Relaxed structures: TeO2

In TeO2, every Te atom was replaced by S or Se. Each began in the structure of TeO2, and the atoms and the lattice relaxed within its symmetry.

TeO2 (P212121), relaxed in LDA (GPAW):
{"group": "P2_12_12_1", "cell": {"a": 4.147, "b": 4.824, "c": 8.362}, "sites": [["O", "4a", 0.1928, 0.225, 0.2136], ["O", "4a", 0.2269, 0.357, 0.5414], ["Te", "4a", 0.1542, 0.0209, 0.3994]]}

SeO2 (P212121), relaxed in r2SCAN (VASP) (doubtful: two programs disagree under PBEsol):
{"group": "P2_12_12_1", "cell": {"a": 4.33, "b": 5.142, "c": 8.056}, "sites": [["O", "4a", 0.1879, 0.2023, 0.2175], ["O", "4a", 0.2265, 0.6433, 0.0349], ["Se", "4a", 0.1626, 0.0744, 0.402]]}

SeO2 (P212121), relaxed in PBEsol (VASP) (doubtful: two programs disagree under PBEsol):
{"group": "P2_12_12_1", "cell": {"a": 4.274, "b": 5.168, "c": 7.911}, "sites": [["O", "4a", 0.1719, 0.2079, 0.2104], ["O", "4a", 0.2437, 0.3577, 0.5392], ["Se", "4a", 0.1407, 0.0728, 0.3988]]}

SeO2 (P212121), relaxed in LDA (GPAW):
{"group": "P2_12_12_1", "cell": {"a": 4.152, "b": 4.89, "c": 7.781}, "sites": [["O", "4a", 0.1818, 0.2007, 0.2079], ["O", "4a", 0.2477, 0.3641, 0.537], ["Se", "4a", 0.1509, 0.0574, 0.3993]]}
